Relaxed structures: Ni6Cu5Al

A uniaxial stress strained Ni6Cu5Al along [010]. Positive strain is tensile. Indices refer to the conventional cell of the ordered crystal (Immm). On the tetragonal axes of the simpler crystal in which Al and Cu aren't told apart, [010] is of the type <001>. The atoms and the rest of the lattice relaxed, so that the only stress is the imposed one.

Ni6Cu5Al (Immm), -2% uniaxial strain along [010], relaxed in r2SCAN (VASP):
{"group": "Immm", "cell": {"a": 3.621, "b": 6.728, "c": 10.831}, "sites": [["Al", "2c", 0, 0, 0.5], ["Cu", "2b", 0, 0.5, 0.5], ["Cu", "4i", 0, 0, 0.1655], ["Cu", "4j", 0, 0.5, 0.1698], ["Ni", "4g", 0, 0.2527, 0], ["Ni", "8l", 0, 0.2485, 0.3334]]}

Ni6Cu5Al (Immm), -2% uniaxial strain along [010], relaxed in PBEsol (VASP):
{"group": "Immm", "cell": {"a": 3.608, "b": 6.722, "c": 10.792}, "sites": [["Al", "2c", 0, 0, 0.5], ["Cu", "2b", 0, 0.5, 0.5], ["Cu", "4i", 0, 0, 0.1657], ["Cu", "4j", 0, 0.5, 0.1697], ["Ni", "4g", 0, 0.2517, 0], ["Ni", "8l", 0, 0.2489, 0.3332]]}

Ni6Cu5Al (Immm), -1% uniaxial strain along [010], relaxed in r2SCAN (VASP):
{"group": "Immm", "cell": {"a": 3.605, "b": 6.797, "c": 10.778}, "sites": [["Al", "2c", 0, 0, 0.5], ["Cu", "2b", 0, 0.5, 0.5], ["Cu", "4i", 0, 0, 0.1654], ["Cu", "4j", 0, 0.5, 0.17], ["Ni", "4g", 0, 0.2528, 0], ["Ni", "8l", 0, 0.2484, 0.3334]]}

Ni6Cu5Al (Immm), -1% uniaxial strain along [010], relaxed in PBEsol (VASP):
{"group": "Immm", "cell": {"a": 3.592, "b": 6.791, "c": 10.741}, "sites": [["Al", "2c", 0, 0, 0.5], ["Cu", "2b", 0, 0.5, 0.5], ["Cu", "4i", 0, 0, 0.1656], ["Cu", "4j", 0, 0.5, 0.1699], ["Ni", "4g", 0, 0.2519, 0], ["Ni", "8l", 0, 0.2489, 0.3332]]}

Ni6Cu5Al (Immm), +1% uniaxial strain along [010], relaxed in r2SCAN (VASP):
{"group": "Immm", "cell": {"a": 3.575, "b": 6.934, "c": 10.677}, "sites": [["Al", "2c", 0, 0, 0.5], ["Cu", "2b", 0, 0.5, 0.5], ["Cu", "4i", 0, 0, 0.1651], ["Cu", "4j", 0, 0.5, 0.1703], ["Ni", "4g", 0, 0.2531, 0], ["Ni", "8l", 0, 0.2483, 0.3334]]}

Ni6Cu5Al (Immm), +1% uniaxial strain along [010], relaxed in PBEsol (VASP):
{"group": "Immm", "cell": {"a": 3.561, "b": 6.928, "c": 10.641}, "sites": [["Al", "2c", 0, 0, 0.5], ["Cu", "2b", 0, 0.5, 0.5], ["Cu", "4i", 0, 0, 0.1652], ["Cu", "4j", 0, 0.5, 0.1702], ["Ni", "4g", 0, 0.2522, 0], ["Ni", "8l", 0, 0.2487, 0.3332]]}

Ni6Cu5Al (Immm), +2% uniaxial strain along [010], relaxed in r2SCAN (VASP):
{"group": "Immm", "cell": {"a": 3.561, "b": 7.003, "c": 10.629}, "sites": [["Al", "2c", 0, 0, 0.5], ["Cu", "2b", 0, 0.5, 0.5], ["Cu", "4i", 0, 0, 0.1649], ["Cu", "4j", 0, 0.5, 0.1705], ["Ni", "4g", 0, 0.2532, 0], ["Ni", "8l", 0, 0.2482, 0.3334]]}

Ni6Cu5Al (Immm), +2% uniaxial strain along [010], relaxed in PBEsol (VASP):
{"group": "Immm", "cell": {"a": 3.548, "b": 6.996, "c": 10.595}, "sites": [["Al", "2c", 0, 0, 0.5], ["Cu", "2b", 0, 0.5, 0.5], ["Cu", "4i", 0, 0, 0.1651], ["Cu", "4j", 0, 0.5, 0.1704], ["Ni", "4g", 0, 0.2524, 0], ["Ni", "8l", 0, 0.2486, 0.3332]]}

Ni6Cu5Al (Immm), +2% uniaxial strain along [010], other dimensions held, relaxed in r2SCAN (VASP):
{"group": "Immm", "cell": {"a": 3.59, "b": 7.003, "c": 10.727}, "sites": [["Al", "2c", 0, 0, 0.5], ["Cu", "2b", 0, 0.5, 0.5], ["Cu", "4i", 0, 0, 0.1651], ["Cu", "4j", 0, 0.5, 0.1704], ["Ni", "4g", 0, 0.2532, 0], ["Ni", "8l", 0, 0.2482, 0.3334]]}

Ni6Cu5Al (Immm), +2% uniaxial strain along [010], other dimensions held, relaxed in PBEsol (VASP):
{"group": "Immm", "cell": {"a": 3.576, "b": 6.996, "c": 10.69}, "sites": [["Al", "2c", 0, 0, 0.5], ["Cu", "2b", 0, 0.5, 0.5], ["Cu", "4i", 0, 0, 0.1652], ["Cu", "4j", 0, 0.5, 0.1704], ["Ni", "4g", 0, 0.2524, 0], ["Ni", "8l", 0, 0.2486, 0.3332]]}
